Relaxed structures: CuAuSn

In CuAuSn, every Cu atom was replaced by Co, Ni or In. Each began in the structure of CuAuSn, and the atoms and the lattice relaxed within its symmetry.

CuAuSn (I4/mmm), relaxed in vdW-DF3-opt2 (Quantum ESPRESSO):
{"group": "I4/mmm", "cell": {"a": 4.132, "c": 12.843}, "sites": [["Au", "4e", 0, 0, 0.1303], ["Cu", "4c", 0, 0.5, 0], ["Sn", "4e", 0, 0, 0.3451]]}

CuAuSn (I4/mmm), relaxed in AM05 (VASP):
{"group": "I4/mmm", "cell": {"a": 4.077, "c": 12.765}, "sites": [["Au", "4e", 0, 0, 0.1305], ["Cu", "4c", 0, 0.5, 0], ["Sn", "4e", 0, 0, 0.3444]]}

CoAuSn (I4/mmm), relaxed in AM05 (VASP):
{"group": "I4/mmm", "cell": {"a": 4.016, "c": 12.388}, "sites": [["Au", "4e", 0, 0, 0.1367], ["Co", "4c", 0, 0.5, 0], ["Sn", "4e", 0, 0, 0.3592]]}

CoAuSn (I4/mmm), relaxed in HSE06 (our DFT code):
{"group": "I4/mmm", "cell": {"a": 4.047, "c": 12.427}, "sites": [["Au", "4e", 0, 0, 0.1379], ["Co", "4c", 0, 0.5, 0], ["Sn", "4e", 0, 0, 0.3625]]}

NiAuSn (I4/mmm), relaxed in AM05 (VASP):
{"group": "I4/mmm", "cell": {"a": 4.025, "c": 12.511}, "sites": [["Au", "4e", 0, 0, 0.1363], ["Ni", "4c", 0, 0.5, 0], ["Sn", "4e", 0, 0, 0.3553]]}

NiAuSn (I4/mmm), relaxed in HSE06 (our DFT code):
{"group": "I4/mmm", "cell": {"a": 4.059, "c": 12.549}, "sites": [["Au", "4e", 0, 0, 0.1391], ["Ni", "4c", 0, 0.5, 0], ["Sn", "4e", 0, 0, 0.359]]}

InAuSn (I4/mmm), unstable to distortion according to a learned potential, relaxed in PBEsol (our DFT code):
{"group": "I4/mmm", "cell": {"a": 4.132, "c": 15.901}, "sites": [["Au", "4e", 0, 0, 0.1419], ["In", "4c", 0, 0.5, 0], ["Sn", "4e", 0, 0, 0.318]]}

InAuSn (I4/mmm), unstable to distortion according to a learned potential, relaxed in vdW-DF3-opt2 (Quantum ESPRESSO):
{"group": "I4/mmm", "cell": {"a": 4.171, "c": 16.097}, "sites": [["Au", "4e", 0, 0, 0.1436], ["In", "4c", 0, 0.5, 0], ["Sn", "4e", 0, 0, 0.3186]]}

InAuSn (I4/mmm), unstable to distortion according to a learned potential, relaxed in AM05 (VASP):
{"group": "I4/mmm", "cell": {"a": 4.137, "c": 15.846}, "sites": [["Au", "4e", 0, 0, 0.1418], ["In", "4c", 0, 0.5, 0], ["Sn", "4e", 0, 0, 0.3184]]}

InAuSn (I4/mmm), unstable to distortion according to a learned potential, relaxed in HSE06 (our DFT code):
{"group": "I4/mmm", "cell": {"a": 4.187, "c": 15.996}, "sites": [["Au", "4e", 0, 0, 0.1427], ["In", "4c", 0, 0.5, 0], ["Sn", "4e", 0, 0, 0.3181]]}

InAuSn (I4/mmm), unstable to distortion according to a learned potential, relaxed in LDA (SIESTA):
{"group": "I4/mmm", "cell": {"a": 4.085, "c": 15.927}, "sites": [["Au", "4e", 0, 0, 0.139], ["In", "4c", 0, 0.5, 0], ["Sn", "4e", 0, 0, 0.3161]]}
